Mo4CrW5Co2 (C2/m)

This crystal was built from Mo2Cr3Fe (R-3m) by replacing 83.3% of the Cr by Mn in an ordered pattern, then replacing Fe by Co, then replacing Mn by W.

How was it computed?
The geometry is from r2SCAN (our DFT code, 500 eV cutoff) under symmetry constraints. Values from the hybrid HSE06 (our DFT code) and PBEsol (our DFT code) follow a separate relaxation.

Computing times, on virtual CPUs of a shared AMD EPYC server
Method | k-points | One run
r2SCAN (our DFT code) | 7×7×4 | 1.7 min on 1 CPU
PBEsol (our DFT code) | 7×7×4 | 42 s on 2 CPUs
mBEEF (VASP) | 7×7×4 | not given
r2SCAN (our DFT code, second run) | 7×7×4 | 3 min on 2 CPUs
HSE06 (our DFT code) | 7×7×4 | 2.1 min on 16 CPUs
One run is the wall time to compute the 12-atom cell from scratch, at fixed geometry with those k-points, plus any analysis of its bands, orbitals and charges, which differs between methods.

The properties listed below are for a state with no moment on Co or Cr. HSE06 tends to make a metal's bands too wide and its moments too large, so a GGA is often nearer to measurement. The density of states is a broadened average over interpolated bands, and can be 20% or more from the value at the Fermi level itself.

Where are the atoms?
The crystal is monoclinic (C2/m). Its primitive cell in fractional coordinates:
a, b, c = 4.996, 4.996, 8.699 Å; α, β, γ = 73.48°, 106.52°, 119.24°
W 0.25 0.25 0.25
W 0.75 0.75 0.75
W 0.75 0.75 0.25
W 0.25 0.25 0.75
W 0.25 0.75 0.25
Cr 0.75 0.25 0.75
Co 0.9902 0.0098 0.9955
Co 0.5098 0.4902 0.5045
Mo 0.1872 0.8128 0.5629
Mo 0.6889 0.3111 0.0563
Mo 0.3128 0.6872 0.9371
Mo 0.8111 0.1889 0.4437

What does the calculation predict?
Property | r2SCAN | HSE06 | PBEsol
Formation energy (eV/atom) | 0.377 | n/a | 0.276
Volume per atom (Å³) | 14.91 | 14.73 | 14.70
Bulk modulus (GPa) | 275 | n/a | 279
Density of states within 0.4 eV of E_F (states/eV per atom) | 1.17 | 0.82 | 1.23
Shear modulus (GPa) | 86 | n/a | 91
Debye temperature from elasticity (K) | 342 | n/a | 350

It has no band gap in r2SCAN, and the states at the Fermi level are mainly Mo d, Co d and W d. It has none in HSE06 either.

What is known of its stability?
At 0 K, HSE06 finds a vibration that is very soft or unstable. In r2SCAN it is unstable against its elements.